Relaxed structures from a DFT study of Sb on Al's site in AlAs (F-43m)

They can include metastable forms, forms that only their symmetry keeps from distorting, and reference structures, such as a clean host or a free molecule. Many lattices were held, and may come from another functional.

A supercell with the defect (31 Al, 32 As and 1 Sb atoms, charge +2), relaxed in r2SCAN:
64
Lattice="0 11.3537 0 -11.3537 0 0 0 0 11.3537" pbc="T T T"
Al -5.677 0 0
Sb 0 0 0
Al -5.677 5.677 0
Al 0 5.677 0
Al -2.887 2.888 0.051
Al -8.466 8.466 0.051
As -4.272 1.421 1.421
As -7.091 4.263 1.429
As -1.421 4.273 1.421
As -9.933 7.081 1.421
As -4.262 7.091 1.429
As -7.081 9.933 1.421
As -9.843 1.511 1.511
As -1.51 9.843 1.511
Al -5.676 2.847 2.847
Al -8.506 5.678 2.847
Al -2.847 5.676 2.847
Al -5.677 8.507 2.847
Al -2.887 0.052 2.887
Al -0.051 2.888 2.887
Al -11.302 8.466 2.887
Al -8.466 11.303 2.887
As -7.091 1.429 4.262
As -1.421 1.421 4.273
As -9.924 4.263 4.262
As -4.26 4.26 4.26
As -7.093 7.094 4.26
As -1.429 7.091 4.262
As -9.933 9.933 4.273
As -4.262 9.925 4.262
Al -5.677 0 5.677
Al 0 0 5.677
Al -8.506 2.847 5.677
Al -2.847 2.847 5.676
Al -5.677 5.677 5.677
Al 0 5.677 5.677
Al -8.506 8.507 5.676
Al -2.847 8.507 5.677
As -9.933 1.421 7.081
As -4.262 1.429 7.091
As -7.093 4.261 7.093
As -1.429 4.263 7.091
As -9.924 7.091 7.091
As -4.26 7.094 7.093
As -7.091 9.925 7.091
As -1.421 9.933 7.081
Al -8.466 0.052 8.466
Al -5.677 2.847 8.507
Al -11.302 2.888 8.466
Al -8.506 5.676 8.507
Al -2.847 5.678 8.507
Al -5.676 8.507 8.507
Al -0.051 8.466 8.466
Al -2.887 11.303 8.466
As -1.51 1.511 9.843
As -9.843 9.843 9.843
As -7.081 1.421 9.933
As -9.933 4.273 9.933
As -4.262 4.263 9.925
As -7.091 7.092 9.925
As -1.421 7.081 9.933
As -4.272 9.933 9.933
Al -8.466 2.888 11.302
Al -2.887 8.466 11.302

A supercell with the defect (107 Al, 108 As and 1 Sb atoms, charge +2), relaxed in r2SCAN:
216
Lattice="0 17.0306 0 -17.0306 0 0 0 0 17.0306" pbc="T T T"
Al -11.329 0 0
Al -5.702 0 0
Al -8.515 2.844 -0.001
Al -5.686 5.686 0.004
Al 0 5.702 0
Al -14.186 8.516 -0.001
Al -8.516 8.515 -0.001
Al -2.844 8.515 0
Al -11.345 11.345 0.004
Al 0 11.329 0
Al -8.516 14.187 0
Sb -0.004 17.026 0.004
Al -2.893 2.893 0.053
Al -14.137 14.138 0.053
As -9.928 1.421 1.421
As -4.28 1.421 1.422
As -12.764 4.266 1.431
As -7.099 4.261 1.419
As -1.421 4.28 1.421
As -15.609 7.102 1.421
As -9.933 7.097 1.422
As -4.262 7.099 1.419
As -12.769 9.931 1.419
As -7.099 9.932 1.422
As -1.422 9.928 1.422
As -15.61 12.751 1.422
As -9.931 12.769 1.419
As -4.269 12.762 1.433
As -12.75 15.609 1.421
As -7.103 15.609 1.422
As -15.517 1.513 1.509
As -1.518 15.512 1.518
Al -8.515 0 2.844
Al -11.339 2.84 2.84
Al -14.19 5.692 2.84
Al -8.516 5.681 2.842
Al -11.35 8.515 2.842
Al -5.682 8.515 2.842
Al 0 8.515 2.844
Al -8.516 11.349 2.842
Al -2.842 11.337 2.842
Al -5.694 14.189 2.842
Al -2.896 0.053 2.896
Al -5.695 2.853 2.853
Al -0.053 2.893 2.893
Al -2.853 5.695 2.853
Al -14.178 11.336 2.853
Al -16.978 14.134 2.896
Al -11.336 14.178 2.853
Al -14.137 16.977 2.893
As -12.765 1.43 4.266
As -7.1 1.419 4.262
As -1.422 1.421 4.28
As -15.6 4.266 4.266
As -9.933 4.26 4.26
As -4.262 4.261 4.262
As -12.771 7.098 4.26
As -7.098 7.096 4.26
As -1.419 7.099 4.262
As -15.612 9.931 4.262
As -9.934 9.933 4.26
As -4.262 9.931 4.262
As -12.769 12.769 4.261
As -7.1 12.769 4.262
As -1.433 12.762 4.269
As -15.61 15.609 4.28
As -9.931 15.611 4.262
As -4.269 15.598 4.269
Al -5.687 0.005 5.687
Al 0 0 5.702
Al -14.19 2.841 5.691
Al -8.516 2.842 5.681
Al -2.853 2.853 5.695
Al -11.351 5.68 5.679
Al -5.682 5.682 5.682
Al -0.004 5.686 5.686
Al -14.189 8.515 5.681
Al -8.516 8.515 5.679
Al -2.842 8.515 5.682
Al -17.026 11.343 5.687
Al -11.349 11.348 5.682
Al -5.68 11.35 5.68
Al -14.178 14.178 5.695
Al -8.516 14.188 5.682
Al -2.842 14.189 5.694
Al -11.345 17.026 5.686
As -15.61 1.421 7.102
As -9.933 1.421 7.097
As -4.262 1.419 7.1
As -12.77 4.26 7.097
As -7.097 4.259 7.097
As -1.419 4.261 7.099
As -15.61 7.097 7.097
As -9.934 7.096 7.097
As -4.26 7.096 7.098
As -12.772 9.933 7.097
As -7.097 9.933 7.097
As -1.422 9.932 7.099
As -15.612 12.769 7.1
As -9.934 12.771 7.098
As -4.262 12.769 7.1
As -12.769 15.612 7.099
As -7.099 15.608 7.099
As -1.422 15.609 7.103
Al -14.186 0.001 8.515
Al -8.516 0.001 8.516
Al -2.844 0 8.516
Al -11.348 2.843 8.513
Al -5.681 2.842 8.516
Al 0.001 2.844 8.515
Al -14.188 5.682 8.513
Al -8.515 5.68 8.515
Al -2.842 5.681 8.516
Al -11.351 8.516 8.515
Al -5.679 8.515 8.516
Al 0.001 8.515 8.516
Al -14.189 11.349 8.516
Al -2.842 11.349 8.516
Al -8.516 11.351 8.515
Al -11.35 14.189 8.516
Al -5.682 14.189 8.516
Al 0 14.187 8.516
As -12.768 1.42 9.93
As -7.097 1.421 9.933
As -1.421 1.421 9.928
As -15.611 4.262 9.93
As -9.933 4.26 9.933
As -4.26 4.26 9.933
As -12.771 7.098 9.933
As -7.097 7.096 9.934
As -1.422 7.097 9.933
As -15.61 9.934 9.933
As -9.934 9.934 9.934
As -4.26 9.933 9.934
As -12.771 12.77 9.933
As -7.098 12.771 9.934
As -1.419 12.769 9.931
As -15.609 15.61 9.928
As -9.933 15.609 9.933
As -4.262 15.611 9.931
Al -11.344 0.006 11.344
Al 0 0 11.329
Al -8.513 2.843 11.348
Al -2.84 2.84 11.339
Al -14.176 2.855 11.334
Al -17.024 5.686 11.344
Al -11.347 5.684 11.347
Al -14.188 8.517 11.348
Al -2.842 8.515 11.35
Al -5.682 11.348 11.349
Al -0.004 11.345 11.345
Al -14.19 14.19 11.339
Al -8.516 14.189 11.35
Al -2.853 14.178 11.336
Al -5.686 17.026 11.345
Al -5.679 5.68 11.351
Al -8.515 8.516 11.351
Al -11.351 11.352 11.351
As -15.607 1.423 12.748
As -9.93 1.42 12.768
As -4.266 1.43 12.765
As -12.768 4.263 12.768
As -7.097 4.26 12.77
As -1.431 4.266 12.765
As -15.611 7.101 12.768
As -9.933 7.098 12.771
As -4.26 7.098 12.771
As -12.77 9.933 12.77
As -7.097 9.933 12.772
As -1.419 9.931 12.769
As -15.6 12.765 12.765
As -9.933 12.77 12.771
As -4.262 12.769 12.769
As -12.764 15.6 12.764
As -7.099 15.612 12.769
As -1.421 15.609 12.75
Al -14.135 0.057 14.135
Al -16.973 2.895 14.135
Al -0.053 14.138 14.137
Al -2.893 16.977 14.137
Al -8.515 0.001 14.186
Al -5.691 2.841 14.19
Al -11.334 2.855 14.176
Al -14.176 5.697 14.176
Al -8.513 5.682 14.188
Al -2.84 5.692 14.19
Al -11.348 8.517 14.188
Al -5.681 8.515 14.189
Al 0.001 8.516 14.186
Al -14.19 11.34 14.19
Al -8.516 11.349 14.189
Al -2.853 11.336 14.178
Al -11.339 14.19 14.19
Al -5.695 14.178 14.178
As -1.509 1.513 15.517
As -15.517 15.522 15.517
As -12.748 1.423 15.607
As -7.102 1.421 15.61
As -15.607 4.283 15.607
As -9.93 4.262 15.611
As -4.266 4.266 15.6
As -12.768 7.101 15.611
As -7.097 7.097 15.61
As -1.421 7.102 15.609
As -15.61 9.929 15.61
As -9.933 9.934 15.61
As -4.262 9.931 15.612
As -12.765 12.765 15.6
As -7.1 12.769 15.612
As -1.422 12.751 15.61
As -9.928 15.61 15.609
As -4.28 15.609 15.61
Al -14.135 2.895 16.973
Al -11.344 5.686 17.024
Al -5.687 11.343 17.026
Al -2.896 14.134 16.978

A supercell with the defect (31 Al, 32 As and 1 Sb atoms, charge +2), relaxed in HSE06 with r2SCAN's correction to the forces for the k-mesh:
64
Lattice="0 11.3524 0 -11.3524 0 0 0 0 11.3524" pbc="T T T"
Al -5.676 0 0
Al -5.675 5.677 0.001
Al 0 5.677 0
Al -2.886 2.886 0.052
Al -8.466 8.467 0.052
As -4.274 1.42 1.421
As -7.092 4.261 1.429
As -1.421 4.273 1.421
As -9.932 7.079 1.421
As -4.26 7.092 1.428
As -7.08 9.931 1.421
As -9.852 1.501 1.504
As -1.499 9.853 1.499
Al -5.676 2.848 2.847
Al -8.505 5.677 2.847
Al -2.846 5.678 2.846
Al -5.675 8.506 2.846
Al -2.884 0.053 2.884
Al -0.052 2.886 2.886
Al -11.3 8.469 2.884
Al -8.466 11.3 2.886
As -7.092 1.428 4.262
As -1.421 1.42 4.274
As -9.925 4.26 4.262
As -4.26 4.26 4.26
As -7.093 7.093 4.26
As -1.428 7.092 4.26
As -9.932 9.931 4.274
As -4.26 9.925 4.26
Al -5.675 -0.001 5.675
Al 0 0 5.676
Al -8.506 2.847 5.677
Al -2.847 2.848 5.676
Al -5.676 5.677 5.676
Al -0.001 5.677 5.675
Al -8.505 8.506 5.676
Al -2.846 8.506 5.675
As -9.933 1.42 7.081
As -4.262 1.428 7.092
As -7.094 4.259 7.094
As -1.429 4.261 7.092
As -9.925 7.09 7.092
As -4.26 7.093 7.093
As -7.092 9.924 7.092
As -1.421 9.931 7.08
Al -8.467 0.051 8.467
Al -5.677 2.847 8.506
Al -11.301 2.886 8.467
Al -8.506 5.676 8.506
Al -2.847 5.677 8.505
Al -5.676 8.506 8.505
Al -0.052 8.466 8.466
Al -2.886 11.3 8.466
As -7.081 1.42 9.933
As -1.504 1.501 9.851
As -9.933 4.271 9.933
As -4.262 4.26 9.925
As -7.092 7.09 9.925
As -1.421 7.079 9.932
As -9.851 9.848 9.852
As -4.274 9.931 9.932
Sb -11.349 0.003 11.349
Al -8.467 2.886 11.301
Al -2.884 8.469 11.299

A supercell with the defect (31 Al, 32 As and 1 Sb atoms, charge +2), relaxed in PBEsol with r2SCAN's correction to the forces for the k-mesh:
64
Lattice="0 11.3638 0 -11.3638 0 0 0 0 11.3638" pbc="T T T"
Al -5.682 0 0
Sb -0.001 -0.001 0.001
Al -5.682 5.682 -0.001
Al 0 5.682 0
Al -2.888 2.889 0.052
Al -8.475 8.476 0.052
As -4.279 1.421 1.422
As -7.099 4.265 1.432
As -1.422 4.277 1.422
As -9.943 7.085 1.422
As -4.267 7.096 1.432
As -7.086 9.942 1.422
As -9.849 1.514 1.514
As -1.517 9.847 1.517
Al -5.68 2.85 2.849
Al -8.514 5.683 2.849
Al -2.849 5.681 2.849
Al -5.683 8.515 2.849
Al -2.889 0.053 2.889
Al -0.052 2.889 2.888
Al -11.311 8.475 2.889
Al -8.475 11.312 2.888
As -7.098 1.431 4.266
As -1.422 1.421 4.279
As -9.933 4.265 4.266
As -4.265 4.263 4.265
As -7.1 7.099 4.265
As -1.432 7.096 4.267
As -9.943 9.942 4.279
As -4.267 9.932 4.267
Al -5.682 0.001 5.682
Al 0 0 5.682
Al -2.849 2.85 5.68
Al -8.513 2.851 5.681
Al -5.681 5.683 5.681
Al 0.001 5.682 5.682
Al -8.514 8.515 5.68
Al -2.849 8.515 5.683
As -9.942 1.422 7.085
As -4.266 1.431 7.098
As -7.1 4.264 7.1
As -1.432 4.265 7.099
As -9.933 7.098 7.098
As -4.265 7.099 7.101
As -7.099 9.932 7.099
As -1.422 9.942 7.087
Al -8.474 0.054 8.474
Al -11.309 2.889 8.474
Al -5.681 2.851 8.513
Al -8.513 5.682 8.513
Al -2.849 5.683 8.514
Al -5.68 8.515 8.514
Al -0.052 8.476 8.475
Al -2.888 11.312 8.475
As -1.514 1.514 9.849
As -9.849 9.85 9.849
As -7.085 1.422 9.942
As -9.942 4.279 9.942
As -4.266 4.265 9.933
As -7.098 7.098 9.933
As -1.422 7.085 9.943
As -4.279 9.942 9.943
Al -8.474 2.889 11.309
Al -2.889 8.475 11.311
